Relaxed structures: TiTaRuAl5

In TiTaRuAl5, a fraction x of the Ta atoms was replaced by Nb. Every composition used one cell of 16 atoms with 2 of these sites, and the atoms and the lattice relaxed.

TiTaRuAl5 (P4/mmm), relaxed in PBEsol (Quantum ESPRESSO):
{"group": "P4/mmm", "cell": {"a": 3.8, "c": 8.378}, "sites": [["Al", "1c", 0.5, 0.5, 0], ["Al", "4i", 0, 0.5, 0.2584], ["Ru", "1b", 0, 0, 0.5], ["Ta", "1a", 0, 0, 0], ["Ti", "1d", 0.5, 0.5, 0.5]]}

TiTaRuAl5 (P4/mmm), relaxed in SOGGA (VASP):
{"group": "P4/mmm", "cell": {"a": 3.798, "c": 8.363}, "sites": [["Al", "1c", 0.5, 0.5, 0], ["Al", "4i", 0, 0.5, 0.2583], ["Ru", "1b", 0, 0, 0.5], ["Ta", "1a", 0, 0, 0], ["Ti", "1d", 0.5, 0.5, 0.5]]}

TiTaRuAl5 (P4/mmm), relaxed in PBEsol+SOC (our DFT code):
{"group": "P4/mmm", "cell": {"a": 3.802, "c": 8.377}, "sites": [["Al", "1c", 0.5, 0.5, 0], ["Al", "4i", 0, 0.5, 0.2584], ["Ru", "1b", 0, 0, 0.5], ["Ta", "1a", 0, 0, 0], ["Ti", "1d", 0.5, 0.5, 0.5]]}

TiTaRuAl5 (P4/mmm), relaxed in TPSS (VASP):
{"group": "P4/mmm", "cell": {"a": 3.814, "c": 8.407}, "sites": [["Al", "1c", 0.5, 0.5, 0], ["Al", "4i", 0, 0.5, 0.2577], ["Ru", "1b", 0, 0, 0.5], ["Ta", "1a", 0, 0, 0], ["Ti", "1d", 0.5, 0.5, 0.5]]}

TiTaRuAl5 (P4/mmm), relaxed in HSE06 (our DFT code):
{"group": "P4/mmm", "cell": {"a": 3.803, "c": 8.435}, "sites": [["Al", "1c", 0.5, 0.5, 0], ["Al", "4i", 0, 0.5, 0.2594], ["Ru", "1b", 0, 0, 0.5], ["Ta", "1a", 0, 0, 0], ["Ti", "1d", 0.5, 0.5, 0.5]]}

TiTaRuAl5 (P4/mmm), relaxed in optB88-vdW (CP2K):
{"group": "P4/mmm", "cell": {"a": 3.833, "c": 8.494}, "sites": [["Al", "1c", 0.5, 0.5, 0], ["Al", "4i", 0, 0.5, 0.2581], ["Ru", "1b", 0, 0, 0.5], ["Ta", "1a", 0, 0, 0], ["Ti", "1d", 0.5, 0.5, 0.5]]}

Ti2TaNbRu2Al10 (I4/mmm), relaxed in PBEsol (Quantum ESPRESSO):
{"group": "I4/mmm", "cell": {"a": 5.374, "c": 16.765}, "sites": [["Al", "4c", 0, 0.5, 0], ["Al", "16m", 0.2495, 0.2495, 0.3706], ["Nb", "2a", 0, 0, 0], ["Ru", "4e", 0, 0, 0.2495], ["Ta", "2b", 0, 0, 0.5], ["Ti", "4d", 0, 0.5, 0.25]]}

Ti2TaNbRu2Al10 (I4/mmm), relaxed in SOGGA (VASP):
{"group": "I4/mmm", "cell": {"a": 5.369, "c": 16.732}, "sites": [["Al", "4c", 0, 0.5, 0], ["Al", "16m", 0.2496, 0.2496, 0.3707], ["Nb", "2a", 0, 0, 0], ["Ru", "4e", 0, 0, 0.2497], ["Ta", "2b", 0, 0, 0.5], ["Ti", "4d", 0, 0.5, 0.25]]}

Ti2TaNbRu2Al10 (I4/mmm), relaxed in PBEsol+SOC (our DFT code):
{"group": "I4/mmm", "cell": {"a": 5.377, "c": 16.766}, "sites": [["Al", "4c", 0, 0.5, 0], ["Al", "16m", 0.2495, 0.2495, 0.3706], ["Nb", "2a", 0, 0, 0], ["Ru", "4e", 0, 0, 0.2497], ["Ta", "2b", 0, 0, 0.5], ["Ti", "4d", 0, 0.5, 0.25]]}

Ti2TaNbRu2Al10 (I4/mmm), relaxed in TPSS (VASP):
{"group": "I4/mmm", "cell": {"a": 5.395, "c": 16.827}, "sites": [["Al", "4c", 0, 0.5, 0], ["Al", "16m", 0.2494, 0.2494, 0.3709], ["Nb", "2a", 0, 0, 0], ["Ru", "4e", 0, 0, 0.2495], ["Ta", "2b", 0, 0, 0.5], ["Ti", "4d", 0, 0.5, 0.25]]}

Ti2TaNbRu2Al10 (I4/mmm), relaxed in HSE06 (our DFT code):
{"group": "I4/mmm", "cell": {"a": 5.379, "c": 16.871}, "sites": [["Al", "4c", 0, 0.5, 0], ["Al", "16m", 0.2495, 0.2495, 0.3701], ["Nb", "2a", 0, 0, 0], ["Ru", "4e", 0, 0, 0.2495], ["Ta", "2b", 0, 0, 0.5], ["Ti", "4d", 0, 0.5, 0.25]]}

Ti2TaNbRu2Al10 (I4/mmm), relaxed in optB88-vdW (CP2K):
{"group": "I4/mmm", "cell": {"a": 5.422, "c": 17.008}, "sites": [["Al", "4c", 0, 0.5, 0], ["Al", "16m", 0.2492, 0.2492, 0.3706], ["Nb", "2a", 0, 0, 0], ["Ru", "4e", 0, 0, 0.2495], ["Ta", "2b", 0, 0, 0.5], ["Ti", "4d", 0, 0.5, 0.25]]}

TiNbRuAl5 (P4/mmm), relaxed in PBEsol (Quantum ESPRESSO):
{"group": "P4/mmm", "cell": {"a": 3.799, "c": 8.394}, "sites": [["Al", "1c", 0.5, 0.5, 0], ["Al", "4i", 0, 0.5, 0.259], ["Nb", "1a", 0, 0, 0], ["Ru", "1b", 0, 0, 0.5], ["Ti", "1d", 0.5, 0.5, 0.5]]}

TiNbRuAl5 (P4/mmm), relaxed in SOGGA (VASP):
{"group": "P4/mmm", "cell": {"a": 3.795, "c": 8.377}, "sites": [["Al", "1c", 0.5, 0.5, 0], ["Al", "4i", 0, 0.5, 0.2588], ["Nb", "1a", 0, 0, 0], ["Ru", "1b", 0, 0, 0.5], ["Ti", "1d", 0.5, 0.5, 0.5]]}

TiNbRuAl5 (P4/mmm), relaxed in PBEsol+SOC (our DFT code):
{"group": "P4/mmm", "cell": {"a": 3.801, "c": 8.395}, "sites": [["Al", "1c", 0.5, 0.5, 0], ["Al", "4i", 0, 0.5, 0.2591], ["Nb", "1a", 0, 0, 0], ["Ru", "1b", 0, 0, 0.5], ["Ti", "1d", 0.5, 0.5, 0.5]]}

TiNbRuAl5 (P4/mmm), relaxed in TPSS (VASP):
{"group": "P4/mmm", "cell": {"a": 3.814, "c": 8.428}, "sites": [["Al", "1c", 0.5, 0.5, 0], ["Al", "4i", 0, 0.5, 0.2588], ["Nb", "1a", 0, 0, 0], ["Ru", "1b", 0, 0, 0.5], ["Ti", "1d", 0.5, 0.5, 0.5]]}

TiNbRuAl5 (P4/mmm), relaxed in HSE06 (our DFT code):
{"group": "P4/mmm", "cell": {"a": 3.802, "c": 8.442}, "sites": [["Al", "1c", 0.5, 0.5, 0], ["Al", "4i", 0, 0.5, 0.2599], ["Nb", "1a", 0, 0, 0], ["Ru", "1b", 0, 0, 0.5], ["Ti", "1d", 0.5, 0.5, 0.5]]}

TiNbRuAl5 (P4/mmm), relaxed in optB88-vdW (CP2K):
{"group": "P4/mmm", "cell": {"a": 3.834, "c": 8.518}, "sites": [["Al", "1c", 0.5, 0.5, 0], ["Al", "4i", 0, 0.5, 0.2595], ["Nb", "1a", 0, 0, 0], ["Ru", "1b", 0, 0, 0.5], ["Ti", "1d", 0.5, 0.5, 0.5]]}
